Relaxed structures: PbRu2ZrO6

In PbRu2ZrO6, one Pb atom in 4 was replaced by Ga or Ag. All runs used one cell of 40 atoms, in which the atoms and the lattice relaxed.

PbRu2ZrO6 (R3), spin-polarized, relaxed in r2SCAN:
{"group": "R3", "cell": {"a": 5.488, "c": 14.057}, "sites": [["O", "9b", 0.0268, 0.591, 0.5502], ["O", "9b", 0.0346, 0.337, 0.3701], ["Pb", "3a", 0, 0, 0.5179], ["Ru", "3a", 0, 0, 0.2884], ["Ru", "3a", 0, 0, 0.784], ["Zr", "3a", 0, 0, 0.9949]]}

PbRu2ZrO6 (R3), spin-polarized, relaxed in PBEsol:
{"group": "R3", "cell": {"a": 5.462, "c": 13.892}, "sites": [["O", "9b", 0.0037, 0.3709, 0.9634], ["O", "9b", 0.1042, 0.7442, 0.7834], ["Pb", "3a", 0, 0, 0.4807], ["Ru", "3a", 0, 0, 0.2167], ["Ru", "3a", 0, 0, 0.7113], ["Zr", "3a", 0, 0, 0.0046]]}

Ga substituting for Pb in PbRu2ZrO6 (R3), 1 in 4, spin-polarized, relaxed in r2SCAN:
{"group": "R3", "cell": {"a": 10.868, "c": 13.981}, "sites": [["Ga", "3a", 0, 0, 0.504], ["O", "9b", 0.0013, 0.8562, 0.6127], ["O", "9b", 0.002, 0.8201, 0.9632], ["O", "9b", 0.0096, 0.7065, 0.4476], ["O", "9b", 0.014, 0.3396, 0.6359], ["O", "9b", 0.0156, 0.1752, 0.4528], ["O", "9b", 0.0419, 0.1576, 0.1215], ["O", "9b", 0.1722, 0.1484, 0.2909], ["O", "9b", 0.1814, 0.062, 0.7817], ["Pb", "9b", 0.0045, 0.495, 0.4854], ["Ru", "3a", 0, 0, 0.2184], ["Ru", "3a", 0, 0, 0.7096], ["Ru", "9b", 0.0075, 0.5092, 0.2137], ["Ru", "9b", 0.1684, 0.3398, 0.0472], ["Zr", "3a", 0, 0, 0.0076], ["Zr", "9b", 0.0043, 0.5066, 0.006]]}

Ga substituting for Pb in PbRu2ZrO6 (R3), 1 in 4, spin-polarized, relaxed in PBEsol:
{"group": "R3", "cell": {"a": 10.796, "c": 13.882}, "sites": [["Ga", "3a", 0, 0, 0.5081], ["O", "9b", 0.0017, 0.8551, 0.6148], ["O", "9b", 0.0045, 0.8188, 0.9623], ["O", "9b", 0.0072, 0.7068, 0.4484], ["O", "9b", 0.0159, 0.1765, 0.4544], ["O", "9b", 0.0193, 0.34, 0.6335], ["O", "9b", 0.0422, 0.1577, 0.1191], ["O", "9b", 0.1698, 0.1461, 0.29], ["O", "9b", 0.1826, 0.0624, 0.7838], ["Pb", "9b", 0.0037, 0.4952, 0.483], ["Ru", "3a", 0, 0, 0.216], ["Ru", "3a", 0, 0, 0.7117], ["Ru", "9b", 0.0072, 0.511, 0.2152], ["Ru", "9b", 0.1672, 0.3414, 0.0455], ["Zr", "3a", 0, 0, 0.006], ["Zr", "9b", 0.0088, 0.5062, 0.008]]}

Ag substituting for Pb in PbRu2ZrO6 (R3), 1 in 4, spin-polarized, relaxed in r2SCAN:
{"group": "R3", "cell": {"a": 10.913, "c": 14.04}, "sites": [["Ag", "3a", 0, 0, 0.477], ["O", "9b", 0.009, 0.7147, 0.4497], ["O", "9b", 0.0142, 0.3449, 0.6308], ["O", "9b", 0.0165, 0.2105, 0.4491], ["O", "9b", 0.0194, 0.8502, 0.6317], ["O", "9b", 0.0397, 0.1553, 0.1189], ["O", "9b", 0.1526, 0.6698, 0.63], ["O", "9b", 0.1712, 0.1488, 0.2928], ["O", "9b", 0.1826, 0.0572, 0.7835], ["Pb", "9b", 0.0041, 0.5015, 0.4821], ["Ru", "3a", 0, 0, 0.2172], ["Ru", "3a", 0, 0, 0.7099], ["Ru", "9b", 0.0068, 0.5042, 0.2156], ["Ru", "9b", 0.1641, 0.3346, 0.0462], ["Zr", "3a", 0, 0, 0.0061], ["Zr", "9b", 0.0029, 0.5053, 0.0046]]}

Ag substituting for Pb in PbRu2ZrO6 (R3), 1 in 4, spin-polarized, relaxed in PBEsol:
{"group": "R3", "cell": {"a": 10.867, "c": 13.843}, "sites": [["Ag", "3a", 0, 0, 0.4789], ["O", "9b", 0.0095, 0.7171, 0.4516], ["O", "9b", 0.0142, 0.208, 0.4505], ["O", "9b", 0.0165, 0.3478, 0.6294], ["O", "9b", 0.0202, 0.8489, 0.6341], ["O", "9b", 0.0394, 0.1548, 0.1178], ["O", "9b", 0.1489, 0.6673, 0.6296], ["O", "9b", 0.1701, 0.1481, 0.2921], ["O", "9b", 0.1827, 0.0555, 0.784], ["Pb", "9b", 0.0026, 0.5015, 0.4789], ["Ru", "3a", 0, 0, 0.2167], ["Ru", "3a", 0, 0, 0.7101], ["Ru", "9b", 0.0054, 0.5036, 0.2167], ["Ru", "9b", 0.1659, 0.3362, 0.0457], ["Zr", "3a", 0, 0, 0.0046], ["Zr", "9b", 0.0041, 0.5044, 0.0047]]}
